Crystal record: IrPtCuAl3 (I4/mmm)

This crystal was built from Ir2CuAl3 (P4/mmm) by replacing 50% of the Ir by Pt in an ordered pattern.

Method
Structure relaxed by PBEsol in our DFT code. Relaxed separately: the hybrid HSE06 (our DFT code).

Computing times, on virtual CPUs of a shared AMD EPYC server
Method | k-points | One run
PBEsol (our DFT code) | 7×7×7 | 32 s on 1 CPU
OFR2 (VASP) | 7×7×7 | not given
r2SCAN (our DFT code) | 7×7×7 | 31 s on 1 CPU
HSE06 (our DFT code) | 7×7×7 | 57 s on 8 CPUs
One run is the wall time to compute the 12-atom cell from scratch, at fixed geometry with those k-points, plus any analysis of its bands, orbitals and charges, which differs between methods.

A machine-learned potential finds that this structure, once disturbed, distorts and gains at least 13 meV per atom. HSE06 tends to make a metal's bands too wide and its moments too large, so a GGA is often nearer to measurement. The density of states is a broadened average over interpolated bands, and can be 20% or more from the value at the Fermi level itself.

Structure
data_IrPtCuAl3
_symmetry_space_group_name_H-M 'I4/mmm'
_symmetry_Int_Tables_number 139
_cell_length_a 4.305
_cell_length_b 4.305
_cell_length_c 17.597
_cell_angle_alpha 90
_cell_angle_beta 90
_cell_angle_gamma 90
loop_
_atom_site_label
_atom_site_fract_x
_atom_site_fract_y
_atom_site_fract_z
Al1 0 0.5 0.25
Al2 0 0.5 0.081
Cu1 0 0 0
Cu2 0 0 0.5
Pt1 0 0 0.1679
Ir1 0 0 0.3385

Properties
Property | PBEsol | HSE06
Formation energy (eV/atom) | −0.669 | −0.787
Volume per atom (Å³) | 13.59 | 13.72
Density of states within 0.4 eV of E_F (states/eV per atom) | 0.39 | 0.31

It has no band gap in PBEsol. It has none in HSE06 either. The machine-learned potential PET-MAD-S 1.6 has no result, as it relaxes the crystal to another structure.

Stability
At 0 K, PBEsol finds it unstable against strain.